Relaxed structures: YScGa

One point defect at a time was put into YScGa: Ga-on-Sc antisite; Ga-on-Y antisite. The perfect cell has 24 atoms. Its lattice was held, and the atoms relaxed.

YScGa (P4/nmm), relaxed in r2SCAN+SOC:
{"group": "P4/nmm", "origin": 2, "cell": {"a": 4.28, "c": 7.884}, "sites": [["Ga", "2c", 0.25, 0.25, 0.7466], ["Sc", "2a", 0.25, 0.75, 0], ["Y", "2c", 0.25, 0.25, 0.3555]]}

A neutral Ga-on-Sc antisite in YScGa (P4/nmm), 24-atom cell, relaxed in r2SCAN:
{"group": "I-4m2", "cell": {"a": 8.549, "c": 15.81}, "sites": [["Ga", "2a", 0, 0, 0], ["Ga", "8i", 0, 0.2535, 0.6248], ["Ga", "8i", 0, 0.2558, 0.1294], ["Sc", "2b", 0, 0, 0.5], ["Sc", "4f", 0, 0.5, 0.5006], ["Sc", "8g", 0.2414, 0.2414, 0], ["Y", "8i", 0, 0.2464, 0.8229], ["Y", "8i", 0, 0.2467, 0.3245]]}

A neutral Ga-on-Sc antisite in YScGa (P4/nmm), 24-atom cell, relaxed in PBEsol:
{"group": "I-4m2", "cell": {"a": 8.494, "c": 15.454}, "sites": [["Ga", "2b", 0, 0, 0.5], ["Ga", "8i", 0, 0.2513, 0.1247], ["Ga", "8i", 0, 0.2536, 0.6289], ["Sc", "2a", 0, 0, 0], ["Sc", "4f", 0, 0.5, 0.0046], ["Sc", "8g", 0.2404, 0.2404, 0.5], ["Y", "8i", 0, 0.2457, 0.3221], ["Y", "8i", 0, 0.2482, 0.8246]]}

A neutral Ga-on-Sc antisite in YScGa (P4/nmm), 24-atom cell, relaxed in r2SCAN+SOC:
{"group": "I-4m2", "cell": {"a": 8.56, "c": 15.767}, "sites": [["Ga", "2a", 0, 0, 0], ["Ga", "8i", 0, 0.2534, 0.6244], ["Ga", "8i", 0, 0.2558, 0.1295], ["Sc", "2b", 0, 0, 0.5], ["Sc", "4f", 0, 0.5, 0.5011], ["Sc", "8g", 0.2406, 0.2406, 0], ["Y", "8i", 0, 0.2459, 0.8228], ["Y", "8i", 0, 0.2469, 0.3245]]}

A neutral Ga-on-Y antisite in YScGa (P4/nmm), 24-atom cell, relaxed in r2SCAN:
{"group": "I4mm", "cell": {"a": 8.549, "c": 15.81}, "sites": [["Ga", "2a", 0, 0, 0.148], ["Ga", "2a", 0, 0, 0.3866], ["Ga", "2a", 0, 0, 0.8738], ["Ga", "4b", 0, 0.5, 0.3715], ["Ga", "8c", 0.2477, 0.2477, 0.6271], ["Sc", "8d", 0, 0.2457, 0.0037], ["Sc", "8d", 0, 0.2596, 0.5001], ["Y", "2a", 0, 0, 0.6828], ["Y", "4b", 0, 0.5, 0.1768], ["Y", "8c", 0.2401, 0.2401, 0.3221]]}

A neutral Ga-on-Y antisite in YScGa (P4/nmm), 24-atom cell, relaxed in PBEsol:
{"group": "I4mm", "cell": {"a": 8.494, "c": 15.454}, "sites": [["Ga", "2a", 0, 0, 0.1559], ["Ga", "2a", 0, 0, 0.3796], ["Ga", "2a", 0, 0, 0.8743], ["Ga", "4b", 0, 0.5, 0.3725], ["Ga", "8c", 0.2464, 0.2464, 0.6267], ["Sc", "8d", 0, 0.2452, 0.0048], ["Sc", "8d", 0, 0.2569, 0.4993], ["Y", "2a", 0, 0, 0.6823], ["Y", "4b", 0, 0.5, 0.1776], ["Y", "8c", 0.242, 0.242, 0.321]]}

A neutral Ga-on-Y antisite in YScGa (P4/nmm), 24-atom cell, relaxed in r2SCAN+SOC:
{"group": "I4mm", "cell": {"a": 8.56, "c": 15.767}, "sites": [["Ga", "2a", 0, 0, 0.1492], ["Ga", "2a", 0, 0, 0.3859], ["Ga", "2a", 0, 0, 0.874], ["Ga", "4b", 0, 0.5, 0.3717], ["Ga", "8c", 0.2474, 0.2474, 0.6268], ["Sc", "8d", 0, 0.2455, 0.0041], ["Sc", "8d", 0, 0.2594, 0.4999], ["Y", "2a", 0, 0, 0.6828], ["Y", "4b", 0, 0.5, 0.177], ["Y", "8c", 0.2403, 0.2403, 0.3219]]}
